Tetragonal BaLa2Zn3 from first principles

BaLa2Zn3 was modelled from CaLa2Zn3 (P4/mmm) by replacing Ca by Ba.

The geometry is from r2SCAN (500 eV cutoff) under symmetry constraints. Values from the hybrid HSE06 follow a separate relaxation.

Computing times, on virtual CPUs of a shared AMD EPYC server
Method | k-points | One run
r2SCAN | 11×11×4 | 64 s on 1 CPU
r2SCAN+SOC | 11×11×4 | 2 min on 2 CPUs
HSE06 | 9×9×3 | 61 s on 4 CPUs
One run is the wall time to compute the 6-atom cell from scratch, at fixed geometry with those k-points, plus any analysis of its bands, orbitals and charges, which differs between methods.

The plasma energy is the unscreened one, from the bands' slopes on the Fermi surface, which was sampled on a fine grid of its own, and not on the k-mesh. It is not the plasmon's energy, which is shifted by transitions between bands. Among metals that have been measured, Drude fits to optical data mostly come within 10% of such values for simple and noble metals. They are up to about 40% lower for transition metals and their compounds, and lower still for strongly correlated ones. The mean over directions is a root mean square. The product ρλ of resistivity and mean free path follows from the Fermi surface alone, which was sampled on a fine grid of its own, and not on the k-mesh. It assumes one mean free path λ for all electrons, and gives neither ρ nor λ by itself. The smaller it is, the less resistivity a thin film's or wire's surfaces add. As a guide to real films it is rough: among metals that have been measured, fits to resistivity against thickness match it for some, and are larger for most, at times tenfold. The mean over directions is a harmonic one. HSE06 tends to make a metal's bands too wide and its moments too large, so a GGA is often nearer to measurement.

data_BaLa2Zn3
_symmetry_space_group_name_H-M 'P4/mmm'
_symmetry_Int_Tables_number 123
_cell_length_a 3.846
_cell_length_b 3.846
_cell_length_c 11.59
_cell_angle_alpha 90
_cell_angle_beta 90
_cell_angle_gamma 90
loop_
_atom_site_label
_atom_site_fract_x
_atom_site_fract_y
_atom_site_fract_z
Ba1 0 0 0
Zn1 0.5 0.5 0.5
Zn2 0.5 0.5 0.1962
La1 0 0 0.3437

Formation energy (eV/atom): r2SCAN gives −0.269, HSE06 gives −0.271
Volume per atom (Å³): r2SCAN gives 28.58, HSE06 gives 29.33
Drude plasma energy (mean over directions), in eV: r2SCAN gives 3.79
Resistivity times mean free path, ρλ (mean over directions), in 10⁻¹⁶ Ω m²: r2SCAN gives 19.4

It has no band gap in r2SCAN. It has none in HSE06 either.

At 0 K, PBEsol in a DFT program finds an imaginary vibration in a supercell of 192 atoms, which may only come from too few k-points.